Magnetic moments of Tb7Ni4Sn13 (P4/m)

The starting structure is that of Ca7Ni4Sn13 (P4/m), with Ca replaced by Tb.

Method
VASP relaxed the atoms and the lattice in PBE, with PBE PAW potentials (Ni_pv, Sn_d, Tb_3), a 520 eV cutoff, Gaussian smearing of 0.1 eV and 3×3×6 k-points along the computed cell's own vectors. The spins are collinear and spin–orbit coupling is left out, so no moment has an orbital part. An atom's moment is the part within a sphere round it, so the atoms' moments needn't add up to the cell's.

Computing times, on virtual CPUs of a shared Intel Xeon server
Method | k-points | Work | Runs | Total CPU time
PBE (VASP) | 3×3×6 | 1 cell of 24 atoms, relaxed | 5 | 6.5 h
A total includes any relaxation, mostly from another method's geometry, and further runs for band edges, spin states, other properties or references, whose cells and meshes can differ.

The 4f electrons of Tb are frozen in the core, as in Tb³⁺, so no computed moment includes theirs. By Hund's rules the free ion has 9 μB, from spin and orbit together, and a crystal's field can lower that. The PBE formation energy is against the pure elements, each relaxed by the same method, and has no fitted corrections. In a test on known compounds, such values lay typically 0.05 eV per atom from measured enthalpies, and over 0.18 in one case of ten. It doesn't show whether the crystal is stable against other compounds.

Structure
The crystal is tetragonal, P4/m (No. 83), with a = 11.232 Å, c = 4.478 Å. These and the sites are of the conventional cell, and the computed one has 24 atoms.

Element | Site | Position | Spin moment in PBE, without the 4f electrons of Tb (μB)
Ni | 4k | 0.2284, 0.3717, 1/2 | 0.00
Sn | 4k | 0.0221, 0.2818, 1/2 | 0.00
Sn | 4k | 0.3957, 0.2091, 1/2 | 0.00
Sn | 4j | 0.3093, 0.4252, 0 | 0.00
Sn | 1b | 0, 0, 1/2 | 0.00
Tb | 4j | 0.1804, 0.1648, 0 | 0.00
Tb | 1d | 1/2, 1/2, 1/2 | 0.00
Tb | 2e | 0, 1/2, 0 | 0.00

Results
Property | Method and value
Net spin moment of the 24-atom cell, without the 4f electrons of Tb | PBE gives 0.00 μB
Formation energy | PBE gives −0.575 eV/atom
Volume | PBE gives 23.54 Å³ per atom

In PBE the state given has no atom with a moment of 0.1 μB or more, and no gap or one of under 0.1 eV. Its spins started with sizes of 1.5 μB on Ni. The crystal was first relaxed from a start with parallel spins, and two other patterns of signs were then tried at that geometry. Both ended with much the same moments as the first. An order that wasn't tried may lie lower. The relaxation kept the symmetry of the atoms and their starting spins. Any distortions of under 0.02 Å were then averaged out.